Relaxed structures: BaPtZn3

In BaPtZn3, every Pt atom was replaced by Cu or Pd. Each began in the structure of BaPtZn3, and the atoms and the lattice relaxed within its symmetry.

BaPtZn3 (Pm-3m), unstable to distortion according to a learned potential, relaxed in PBEsol (VASP):
{"group": "Pm-3m", "cell": {"a": 4.862}, "sites": [["Ba", "1a", 0, 0, 0], ["Pt", "1b", 0.5, 0.5, 0.5], ["Zn", "3c", 0, 0.5, 0.5]]}

BaPtZn3 (Pm-3m), unstable to distortion according to a learned potential, relaxed in SG4 (VASP):
{"group": "Pm-3m", "cell": {"a": 4.863}, "sites": [["Ba", "1a", 0, 0, 0], ["Pt", "1b", 0.5, 0.5, 0.5], ["Zn", "3c", 0, 0.5, 0.5]]}

BaPtZn3 (Pm-3m), unstable to distortion according to a learned potential, relaxed in LDA+SOC (our DFT code):
{"group": "Pm-3m", "cell": {"a": 4.8}, "sites": [["Ba", "1a", 0, 0, 0], ["Pt", "1b", 0.5, 0.5, 0.5], ["Zn", "3c", 0, 0.5, 0.5]]}

BaPtZn3 (Pm-3m), unstable to distortion according to a learned potential, relaxed in HSE06 (our DFT code):
{"group": "Pm-3m", "cell": {"a": 4.919}, "sites": [["Ba", "1a", 0, 0, 0], ["Pt", "1b", 0.5, 0.5, 0.5], ["Zn", "3c", 0, 0.5, 0.5]]}

BaCuZn3 (Pm-3m), unstable to distortion according to a learned potential, relaxed in PBEsol (VASP):
{"group": "Pm-3m", "cell": {"a": 4.736}, "sites": [["Ba", "1a", 0, 0, 0], ["Cu", "1b", 0.5, 0.5, 0.5], ["Zn", "3c", 0, 0.5, 0.5]]}

BaCuZn3 (Pm-3m), unstable to distortion according to a learned potential, relaxed in SG4 (VASP):
{"group": "Pm-3m", "cell": {"a": 4.738}, "sites": [["Ba", "1a", 0, 0, 0], ["Cu", "1b", 0.5, 0.5, 0.5], ["Zn", "3c", 0, 0.5, 0.5]]}

BaCuZn3 (Pm-3m), unstable to distortion according to a learned potential, relaxed in LDA+SOC (our DFT code):
{"group": "Pm-3m", "cell": {"a": 4.661}, "sites": [["Ba", "1a", 0, 0, 0], ["Cu", "1b", 0.5, 0.5, 0.5], ["Zn", "3c", 0, 0.5, 0.5]]}

BaCuZn3 (Pm-3m), unstable to distortion according to a learned potential, relaxed in HSE06 (our DFT code):
{"group": "Pm-3m", "cell": {"a": 4.841}, "sites": [["Ba", "1a", 0, 0, 0], ["Cu", "1b", 0.5, 0.5, 0.5], ["Zn", "3c", 0, 0.5, 0.5]]}

BaPdZn3 (Pm-3m), unstable to distortion according to a learned potential, relaxed in PBEsol (VASP):
{"group": "Pm-3m", "cell": {"a": 4.854}, "sites": [["Ba", "1a", 0, 0, 0], ["Pd", "1b", 0.5, 0.5, 0.5], ["Zn", "3c", 0, 0.5, 0.5]]}

BaPdZn3 (Pm-3m), unstable to distortion according to a learned potential, relaxed in SG4 (VASP):
{"group": "Pm-3m", "cell": {"a": 4.856}, "sites": [["Ba", "1a", 0, 0, 0], ["Pd", "1b", 0.5, 0.5, 0.5], ["Zn", "3c", 0, 0.5, 0.5]]}

BaPdZn3 (Pm-3m), unstable to distortion according to a learned potential, relaxed in LDA+SOC (our DFT code):
{"group": "Pm-3m", "cell": {"a": 4.788}, "sites": [["Ba", "1a", 0, 0, 0], ["Pd", "1b", 0.5, 0.5, 0.5], ["Zn", "3c", 0, 0.5, 0.5]]}

BaPdZn3 (Pm-3m), unstable to distortion according to a learned potential, relaxed in HSE06 (our DFT code):
{"group": "Pm-3m", "cell": {"a": 4.927}, "sites": [["Ba", "1a", 0, 0, 0], ["Pd", "1b", 0.5, 0.5, 0.5], ["Zn", "3c", 0, 0.5, 0.5]]}

BaCuZn3 (Pm-3m), held on the lattice of BaPtZn3, relaxed in r2SCAN (our DFT code):
{"group": "Pm-3m", "cell": {"a": 4.89}, "sites": [["Ba", "1a", 0, 0, 0], ["Cu", "1b", 0.5, 0.5, 0.5], ["Zn", "3c", 0, 0.5, 0.5]]}

BaCuZn3 (Pm-3m), held on the lattice of BaPtZn3, relaxed in PBEsol (VASP):
{"group": "Pm-3m", "cell": {"a": 4.862}, "sites": [["Ba", "1a", 0, 0, 0], ["Cu", "1b", 0.5, 0.5, 0.5], ["Zn", "3c", 0, 0.5, 0.5]]}

BaCuZn3 (Pm-3m), held on the lattice of BaPtZn3, relaxed in SG4 (VASP):
{"group": "Pm-3m", "cell": {"a": 4.863}, "sites": [["Ba", "1a", 0, 0, 0], ["Cu", "1b", 0.5, 0.5, 0.5], ["Zn", "3c", 0, 0.5, 0.5]]}

BaCuZn3 (Pm-3m), held on the lattice of BaPtZn3, relaxed in LDA+SOC (our DFT code):
{"group": "Pm-3m", "cell": {"a": 4.8}, "sites": [["Ba", "1a", 0, 0, 0], ["Cu", "1b", 0.5, 0.5, 0.5], ["Zn", "3c", 0, 0.5, 0.5]]}

BaCuZn3 (Pm-3m), held on the lattice of BaPtZn3, relaxed in HSE06 (our DFT code):
{"group": "Pm-3m", "cell": {"a": 4.919}, "sites": [["Ba", "1a", 0, 0, 0], ["Cu", "1b", 0.5, 0.5, 0.5], ["Zn", "3c", 0, 0.5, 0.5]]}
